Relaxed structures: Ti4CN3

In Ti4CN3 at 3 GPa, every Ti atom was replaced by Zr or Hf. Each began in the structure of Ti4CN3, and the atoms and the lattice relaxed at 3 GPa within its symmetry.

Zr4CN3 (Pmmm), at 3 GPa, relaxed in PBEsol:
{"group": "Pmmm", "cell": {"a": 3.23, "b": 4.559, "c": 12.923}, "sites": [["C", "2s", 0.5, 0, 0.3726], ["N", "1e", 0, 0.5, 0], ["N", "1g", 0, 0.5, 0.5], ["N", "2r", 0, 0.5, 0.2484], ["N", "2s", 0.5, 0, 0.1232], ["Zr", "1a", 0, 0, 0], ["Zr", "1c", 0, 0, 0.5], ["Zr", "2q", 0, 0, 0.2496], ["Zr", "2t", 0.5, 0.5, 0.1237], ["Zr", "2t", 0.5, 0.5, 0.375]]}

Hf4CN3 (Pmmm), at 3 GPa, relaxed in PBEsol:
{"group": "Pmmm", "cell": {"a": 3.195, "b": 4.506, "c": 12.774}, "sites": [["C", "2s", 0.5, 0, 0.3729], ["Hf", "1a", 0, 0, 0], ["Hf", "1c", 0, 0, 0.5], ["Hf", "2q", 0, 0, 0.2505], ["Hf", "2t", 0.5, 0.5, 0.1237], ["Hf", "2t", 0.5, 0.5, 0.3752], ["N", "1e", 0, 0.5, 0], ["N", "1g", 0, 0.5, 0.5], ["N", "2r", 0, 0.5, 0.2483], ["N", "2s", 0.5, 0, 0.1234]]}
